Relaxed structures: HfZr3Ti4N8

The amount of V in HfZr3Ti4N8 was varied, by putting it in place of one Ti atom (site 3 of 4) in cells of 48 and 16 atoms. In each cell the atoms and the lattice relaxed.

HfZr3Ti4N8 (R3m), relaxed in PBEsol:
{"group": "R3m", "cell": {"a": 3.101, "c": 60.597}, "sites": [["Hf", "3a", 0, 0, 0.6213], ["N", "3a", 0, 0, 0.0661], ["N", "3a", 0, 0, 0.1884], ["N", "3a", 0, 0, 0.3093], ["N", "3a", 0, 0, 0.4382], ["N", "3a", 0, 0, 0.5606], ["N", "3a", 0, 0, 0.6882], ["N", "3a", 0, 0, 0.8163], ["N", "3a", 0, 0, 0.9331], ["Ti", "3a", 0, 0, 0.2464], ["Ti", "3a", 0, 0, 0.5022], ["Ti", "3a", 0, 0, 0.7521], ["Ti", "3a", 0, 0, 0.8746], ["Zr", "3a", 0, 0, 0.1272], ["Zr", "3a", 0, 0, 0.3771], ["Zr", "3a", 0, 0, 0.9991]]}

HfZr3Ti4N8 (R3m), relaxed in HSE06:
{"group": "R3m", "cell": {"a": 3.102, "c": 60.854}, "sites": [["Hf", "3a", 0, 0, 0.6215], ["N", "3a", 0, 0, 0.0662], ["N", "3a", 0, 0, 0.1883], ["N", "3a", 0, 0, 0.3093], ["N", "3a", 0, 0, 0.4381], ["N", "3a", 0, 0, 0.5605], ["N", "3a", 0, 0, 0.6883], ["N", "3a", 0, 0, 0.8163], ["N", "3a", 0, 0, 0.9331], ["Ti", "3a", 0, 0, 0.2463], ["Ti", "3a", 0, 0, 0.502], ["Ti", "3a", 0, 0, 0.7521], ["Ti", "3a", 0, 0, 0.8747], ["Zr", "3a", 0, 0, 0.1272], ["Zr", "3a", 0, 0, 0.3771], ["Zr", "3a", 0, 0, 0.9991]]}

V substituting for Ti (site 3 of 4) in HfZr3Ti4N8 (R3m), 8.33% V, relaxed in r2SCAN:
48
Lattice="-4.6794 -2.7016 0.0002 4.6794 -2.7017 -0.0001 1.559 0.9001 20.3119" pbc="T T T"
Zr -1.561 -2.7 0.06
Zr 1.56 -2.702 0.059
Zr 0.001 -0.002 0.059
N -3.118 -1.802 1.48
N 0 -1.799 1.479
N 3.118 -1.802 1.478
Hf 0.002 -3.601 2.753
Hf -1.56 -0.901 2.77
Hf 1.559 -0.9 2.77
N -1.558 -2.702 4.07
N 1.558 -2.703 4.069
N 4.68 -2.7 4.069
Ti 1.543 -4.492 5.314
Ti 0.001 -1.822 5.314
Ti 3.134 -1.793 5.307
N 0 -3.602 6.482
N -1.56 -0.901 6.477
N 1.559 -0.901 6.476
Ti -1.518 -2.727 7.666
Ti 1.52 -2.725 7.67
Ti 4.679 -2.653 7.666
N -3.115 -1.805 8.845
N -0.001 -1.795 8.845
N 3.114 -1.804 8.846
Ti -1.559 -0.903 10
Ti 1.558 -0.899 10
V -0.004 -3.604 10.101
N -1.581 -2.69 11.195
N 1.579 -2.69 11.192
N 0 -0.025 11.195
Zr 1.551 -4.498 12.532
Zr 0 -1.811 12.532
Zr 3.127 -1.797 12.533
N 0 -3.602 13.89
N -1.56 -0.901 13.896
N 1.559 -0.901 13.896
Ti -1.546 -2.71 15.101
Ti 1.544 -2.711 15.104
Ti 4.679 -2.686 15.1
N 1.557 -4.501 16.276
N 0 -1.804 16.276
N 3.121 -1.8 16.276
Zr -0.001 -3.603 17.649
Zr -1.559 -0.901 17.634
Zr 1.56 -0.899 17.634
N -1.561 -2.701 18.994
N 1.561 -2.701 18.995
N -0.001 -0.002 18.994

V substituting for Ti (site 3 of 4) in HfZr3Ti4N8 (R3m), 8.33% V, relaxed in PBEsol:
48
Lattice="-4.6458 -2.6822 0.0006 4.6459 -2.6825 -0.0003 1.5468 0.893 20.1718" pbc="T T T"
Zr -1.549 -2.682 0.058
Zr 1.549 -2.682 0.058
Zr 0 0 0.058
N -3.097 -1.789 1.457
N 0 -1.788 1.457
N 3.096 -1.789 1.456
Hf 0.001 -3.576 2.746
Hf -1.549 -0.895 2.753
Hf 1.548 -0.894 2.753
N -1.549 -2.682 4.061
N 1.548 -2.683 4.061
N 0 0 4.061
Ti 1.541 -4.468 5.274
Ti -0.001 -1.797 5.274
Ti 3.105 -1.784 5.27
N 0 -3.577 6.441
N -1.549 -0.894 6.439
N 1.548 -0.895 6.438
Ti -1.519 -2.699 7.619
Ti 1.52 -2.699 7.618
Ti 4.646 -2.649 7.618
N -3.098 -1.789 8.787
N -0.001 -1.788 8.786
N 3.097 -1.789 8.788
Ti -1.551 -0.896 9.938
Ti 1.546 -0.895 9.937
V 0 -3.577 9.992
N -1.558 -2.678 11.106
N 1.555 -2.679 11.104
N -0.001 -0.01 11.106
Zr 1.542 -4.468 12.45
Zr -0.001 -1.796 12.45
Zr 3.101 -1.786 12.449
N -0.001 -3.577 13.799
N -1.55 -0.895 13.805
N 1.547 -0.894 13.805
Ti -1.541 -2.688 14.99
Ti 1.538 -2.689 14.992
Ti 4.644 -2.673 14.989
N 1.547 -4.471 16.159
N -0.001 -1.79 16.159
N 3.096 -1.789 16.158
Zr -0.002 -3.578 17.524
Zr -1.549 -0.895 17.516
Zr 1.547 -0.894 17.516
N -1.551 -2.683 18.868
N 1.548 -2.683 18.867
N -0.002 -0.001 18.867

V substituting for Ti (site 3 of 4) in HfZr3Ti4N8 (R3m), 8.33% V, relaxed in HSE06 (doubtful: the cells may differ in a second way, such as a distortion that only some of them made, so their differences needn't come from the stated change):
48
Lattice="-4.6561 -2.6882 -0.0006 4.6565 -2.6889 0.0003 1.5541 0.8973 20.2329" pbc="T T T"
Zr -1.555 -2.679 0.056
Zr 1.548 -2.691 0.057
Zr 0.006 -0.007 0.056
N -3.096 -1.797 1.463
N -0.001 -1.783 1.463
N 3.097 -1.797 1.458
Hf 0.004 -3.582 2.691
Hf -1.552 -0.9 2.754
Hf 1.549 -0.894 2.755
N -1.541 -2.692 4.064
N 1.543 -2.694 4.065
N 4.659 -2.677 4.065
Ti 1.483 -4.438 5.31
Ti 0.002 -1.874 5.31
Ti 3.173 -1.753 5.298
N -1.551 -0.897 6.447
N 1.551 -0.895 6.448
N 0 -3.585 6.475
Ti -1.467 -2.734 7.644
Ti 1.475 -2.733 7.649
Ti 4.659 -2.592 7.644
N -3.081 -1.806 8.812
N 0 -1.765 8.812
N 3.085 -1.804 8.815
Ti -1.552 -0.899 9.964
Ti 1.55 -0.895 9.964
V 0.003 -3.583 10.114
N -1.598 -2.66 11.156
N 1.599 -2.661 11.154
N 0.002 -0.054 11.157
Zr 1.534 -4.468 12.481
Zr 0.002 -1.815 12.481
Zr 3.124 -1.781 12.476
N 0.001 -3.584 13.832
N -1.55 -0.895 13.841
N 1.554 -0.895 13.841
Ti -1.505 -2.717 15.043
Ti 1.509 -2.713 15.05
Ti 4.655 -2.634 15.044
N 1.542 -4.475 16.205
N 0 -1.804 16.205
N 3.117 -1.785 16.205
Zr -1.549 -0.895 17.541
Zr 1.555 -0.895 17.542
Zr 0.001 -3.584 17.602
N -1.555 -2.684 18.905
N 1.558 -2.685 18.913
N 0.003 -0.005 18.906

V substituting for Ti (site 3 of 4) in HfZr3Ti4N8 (R3m), 25% V, relaxed in r2SCAN:
16
Lattice="1.5583 2.6991 0 -1.5583 2.6991 0 0 -1.7994 20.2023" pbc="T T T"
Zr 0 0 0.055
N 0 3.599 1.476
Hf 0 1.799 2.771
N 0 0 4.074
Ti 0 3.599 5.294
N 0 1.799 6.485
Ti 0 0 7.688
N 0 3.599 8.825
V 0 1.799 9.978
N 0 0 11.104
Zr 0 3.599 12.422
N 0 1.799 13.774
Ti 0 0 14.997
N 0 3.599 16.161
Zr 0 1.799 17.526
N 0 0 18.887

V substituting for Ti (site 3 of 4) in HfZr3Ti4N8 (R3m), 25% V, relaxed in PBEsol:
16
Lattice="1.547 2.6795 0 -1.547 2.6795 0 0 -1.7863 20.0664" pbc="T T T"
Zr 0 0 0.055
N 0 3.573 1.454
Hf 0 1.786 2.755
N 0 0 4.065
Ti 0 3.573 5.261
N 0 1.786 6.448
Ti 0 0 7.633
N 0 3.573 8.774
V 0 1.786 9.909
N 0 0 11.01
Zr 0 3.573 12.34
N 0 1.786 13.687
Ti 0 0 14.89
N 0 3.573 16.047
Zr 0 1.786 17.408
N 0 0 18.762

V substituting for Ti (site 3 of 4) in HfZr3Ti4N8 (R3m), 25% V, relaxed in HSE06:
16
Lattice="1.5502 2.6851 0 -1.5502 2.6851 0 0 -1.79 20.0846" pbc="T T T"
Zr 0 0 0.048
N 0 3.58 1.452
Hf 0 1.79 2.763
N 0 0 4.078
Ti 0 3.58 5.259
N 0 1.79 6.466
Ti 0 0 7.678
N 0 3.58 8.766
V 0 1.79 9.918
N 0 0 11.044
Zr 0 3.58 12.333
N 0 1.79 13.682
Ti 0 0 14.903
N 0 3.58 16.055
Zr 0 1.79 17.419
N 0 0 18.771
